Relaxed structures: LaP5

Biaxial strain was applied to LaP5 in the (001) plane. Positive strain is tensile. The atoms and the rest of the lattice relaxed, so that the only stress is the imposed one.

LaP5 (P21/m), -1.5% biaxial strain in the (001) plane, relaxed in PBEsol (Quantum ESPRESSO) (doubtful: this method may have relaxed the cell to another structure than the given one):
{"group": "P2_1/m", "cell": {"a": 4.562, "b": 9.464, "c": 5.671, "beta": 108.9}, "sites": [["La", "2e", 0.1028, 0.25, 0.4103], ["P", "2e", 0.2572, 0.25, 0.9454], ["P", "4f", 0.2914, 0.557, 0.3822], ["P", "4f", 0.3741, 0.5944, 0.0259]]}

LaP5 (P21/m), -0.75% biaxial strain in the (001) plane, relaxed in PBEsol (Quantum ESPRESSO) (doubtful: this method may have relaxed the cell to another structure than the given one):
{"group": "P2_1/m", "cell": {"a": 4.598, "b": 9.536, "c": 5.653, "beta": 108.95}, "sites": [["La", "2e", 0.1013, 0.25, 0.4095], ["P", "2e", 0.2613, 0.25, 0.9465], ["P", "4f", 0.2921, 0.5565, 0.3827], ["P", "4f", 0.3742, 0.5939, 0.0256]]}

LaP5 (P21/m), +0.75% biaxial strain in the (001) plane, relaxed in PBEsol (Quantum ESPRESSO) (doubtful: this method may have relaxed the cell to another structure than the given one):
{"group": "P2_1/m", "cell": {"a": 4.665, "b": 9.68, "c": 5.618, "beta": 108.99}, "sites": [["La", "2e", 0.0973, 0.25, 0.407], ["P", "2e", 0.2694, 0.25, 0.948], ["P", "4f", 0.2931, 0.5551, 0.3838], ["P", "4f", 0.3744, 0.5931, 0.0253]]}

LaP5 (P21/m), +1.5% biaxial strain in the (001) plane, relaxed in PBEsol (Quantum ESPRESSO) (doubtful: this method may have relaxed the cell to another structure than the given one):
{"group": "P2_1/m", "cell": {"a": 4.699, "b": 9.752, "c": 5.602, "beta": 109.09}, "sites": [["La", "2e", 0.0953, 0.25, 0.4057], ["P", "2e", 0.2733, 0.25, 0.9485], ["P", "4f", 0.2931, 0.5542, 0.3836], ["P", "4f", 0.3747, 0.5926, 0.0254]]}

LaP5 (P21/m), +1.5% biaxial strain in the (001) plane, other dimensions held, relaxed in PBEsol (Quantum ESPRESSO) (doubtful: this method may have relaxed the cell to another structure than the given one):
{"group": "P2_1/m", "cell": {"a": 4.702, "b": 9.752, "c": 5.644, "beta": 109.24}, "sites": [["La", "2e", 0.0969, 0.25, 0.4057], ["P", "2e", 0.2719, 0.25, 0.9469], ["P", "4f", 0.2935, 0.5543, 0.3825], ["P", "4f", 0.3756, 0.5927, 0.0265]]}
